Relaxed structures: GaAl3P3Sb

In GaAl3P3Sb, every Ga atom was replaced by B or In. Each began in the structure of GaAl3P3Sb, and the atoms and the lattice relaxed within its symmetry.

GaAl3P3Sb (P3m1), relaxed in LDA (GPAW):
{"group": "P3m1", "cell": {"a": 3.942, "c": 13.043}, "sites": [["Al", "1a", 0, 0, 0.7321], ["Al", "1c", "2/3", "1/3", 0.0187], ["Al", "1c", "2/3", "1/3", 0.4948], ["Ga", "1a", 0, 0, 0.2569], ["P", "1a", 0, 0, 0.4388], ["P", "1c", "2/3", "1/3", 0.1991], ["P", "1c", "2/3", "1/3", 0.6764], ["Sb", "1a", 0, 0, 0.9332]]}

GaAl3P3Sb (P3m1), relaxed in PBE0 (our DFT code):
{"group": "P3m1", "cell": {"a": 3.972, "c": 13.145}, "sites": [["Al", "1a", 0, 0, 0.7322], ["Al", "1c", "2/3", "1/3", 0.0187], ["Al", "1c", "2/3", "1/3", 0.4949], ["Ga", "1a", 0, 0, 0.2569], ["P", "1a", 0, 0, 0.4382], ["P", "1c", "2/3", "1/3", 0.1992], ["P", "1c", "2/3", "1/3", 0.6762], ["Sb", "1a", 0, 0, 0.9337]]}

GaAl3P3Sb (P3m1), relaxed in HSE06 (our DFT code):
{"group": "P3m1", "cell": {"a": 3.975, "c": 13.15}, "sites": [["Al", "1a", 0, 0, 0.7322], ["Al", "1c", "2/3", "1/3", 0.0187], ["Al", "1c", "2/3", "1/3", 0.4949], ["Ga", "1a", 0, 0, 0.2569], ["P", "1a", 0, 0, 0.4383], ["P", "1c", "2/3", "1/3", 0.1991], ["P", "1c", "2/3", "1/3", 0.6762], ["Sb", "1a", 0, 0, 0.9337]]}

GaAl3P3Sb (P3m1), relaxed in rev-vdW-DF2 (CP2K):
{"group": "P3m1", "cell": {"a": 4.0, "c": 13.247}, "sites": [["Al", "1a", 0, 0, 0.7317], ["Al", "1c", "2/3", "1/3", 0.0193], ["Al", "1c", "2/3", "1/3", 0.4946], ["Ga", "1a", 0, 0, 0.257], ["P", "1a", 0, 0, 0.4387], ["P", "1c", "2/3", "1/3", 0.199], ["P", "1c", "2/3", "1/3", 0.6758], ["Sb", "1a", 0, 0, 0.9339]]}

BAl3P3Sb (P3m1), relaxed in r2SCAN (our DFT code):
{"group": "P3m1", "cell": {"a": 3.816, "c": 12.884}, "sites": [["Al", "1a", 0, 0, 0.7302], ["Al", "1c", "2/3", "1/3", 0.0344], ["Al", "1c", "2/3", "1/3", 0.4828], ["B", "1a", 0, 0, 0.2639], ["P", "1a", 0, 0, 0.4187], ["P", "1c", "2/3", "1/3", 0.2171], ["P", "1c", "2/3", "1/3", 0.6674], ["Sb", "1a", 0, 0, 0.9355]]}

BAl3P3Sb (P3m1), relaxed in PBEsol (our DFT code):
{"group": "P3m1", "cell": {"a": 3.786, "c": 12.893}, "sites": [["Al", "1a", 0, 0, 0.7303], ["Al", "1c", "2/3", "1/3", 0.0363], ["Al", "1c", "2/3", "1/3", 0.4825], ["B", "1a", 0, 0, 0.2633], ["P", "1a", 0, 0, 0.4174], ["P", "1c", "2/3", "1/3", 0.2188], ["P", "1c", "2/3", "1/3", 0.6666], ["Sb", "1a", 0, 0, 0.9348]]}

BAl3P3Sb (P3m1), relaxed in HSE06 (our DFT code):
{"group": "P3m1", "cell": {"a": 3.807, "c": 12.867}, "sites": [["Al", "1a", 0, 0, 0.7313], ["Al", "1c", "2/3", "1/3", 0.0329], ["Al", "1c", "2/3", "1/3", 0.4834], ["B", "1a", 0, 0, 0.2638], ["P", "1a", 0, 0, 0.4184], ["P", "1c", "2/3", "1/3", 0.2165], ["P", "1c", "2/3", "1/3", 0.6677], ["Sb", "1a", 0, 0, 0.9359]]}

InAl3P3Sb (P3m1), relaxed in LDA (GPAW):
{"group": "P3m1", "cell": {"a": 4.012, "c": 13.245}, "sites": [["Al", "1a", 0, 0, 0.7327], ["Al", "1c", "2/3", "1/3", 0.0113], ["Al", "1c", "2/3", "1/3", 0.5012], ["In", "1a", 0, 0, 0.2572], ["P", "1a", 0, 0, 0.4482], ["P", "1c", "2/3", "1/3", 0.1885], ["P", "1c", "2/3", "1/3", 0.68], ["Sb", "1a", 0, 0, 0.931]]}

InAl3P3Sb (P3m1), relaxed in PBE0 (our DFT code):
{"group": "P3m1", "cell": {"a": 4.052, "c": 13.372}, "sites": [["Al", "1a", 0, 0, 0.7327], ["Al", "1c", "2/3", "1/3", 0.0112], ["Al", "1c", "2/3", "1/3", 0.5017], ["In", "1a", 0, 0, 0.2568], ["P", "1a", 0, 0, 0.4484], ["P", "1c", "2/3", "1/3", 0.1879], ["P", "1c", "2/3", "1/3", 0.68], ["Sb", "1a", 0, 0, 0.9313]]}

InAl3P3Sb (P3m1), relaxed in rev-vdW-DF2 (CP2K):
{"group": "P3m1", "cell": {"a": 4.079, "c": 13.497}, "sites": [["Al", "1a", 0, 0, 0.7327], ["Al", "1c", "2/3", "1/3", 0.011], ["Al", "1c", "2/3", "1/3", 0.5019], ["In", "1a", 0, 0, 0.2574], ["P", "1a", 0, 0, 0.4492], ["P", "1c", "2/3", "1/3", 0.1868], ["P", "1c", "2/3", "1/3", 0.6797], ["Sb", "1a", 0, 0, 0.9313]]}

InAl3P3Sb (P3m1), held on the lattice of GaAl3P3Sb, relaxed in r2SCAN (our DFT code):
{"group": "P3m1", "cell": {"a": 3.975, "c": 13.159}, "sites": [["Al", "1a", 0, 0, 0.7321], ["Al", "1c", "2/3", "1/3", 0.0113], ["Al", "1c", "2/3", "1/3", 0.5018], ["In", "1a", 0, 0, 0.258], ["P", "1a", 0, 0, 0.4492], ["P", "1c", "2/3", "1/3", 0.1875], ["P", "1c", "2/3", "1/3", 0.6802], ["Sb", "1a", 0, 0, 0.9299]]}

InAl3P3Sb (P3m1), held on the lattice of GaAl3P3Sb, relaxed in PBEsol (our DFT code):
{"group": "P3m1", "cell": {"a": 3.967, "c": 13.115}, "sites": [["Al", "1a", 0, 0, 0.7313], ["Al", "1c", "2/3", "1/3", 0.0116], ["Al", "1c", "2/3", "1/3", 0.5014], ["In", "1a", 0, 0, 0.2583], ["P", "1a", 0, 0, 0.4494], ["P", "1c", "2/3", "1/3", 0.1883], ["P", "1c", "2/3", "1/3", 0.6802], ["Sb", "1a", 0, 0, 0.9293]]}

InAl3P3Sb (P3m1), held on the lattice of GaAl3P3Sb, relaxed in HSE06 (our DFT code):
{"group": "P3m1", "cell": {"a": 3.976, "c": 13.146}, "sites": [["Al", "1a", 0, 0, 0.732], ["Al", "1c", "2/3", "1/3", 0.0113], ["Al", "1c", "2/3", "1/3", 0.5017], ["In", "1a", 0, 0, 0.2578], ["P", "1a", 0, 0, 0.4492], ["P", "1c", "2/3", "1/3", 0.1878], ["P", "1c", "2/3", "1/3", 0.6802], ["Sb", "1a", 0, 0, 0.9299]]}
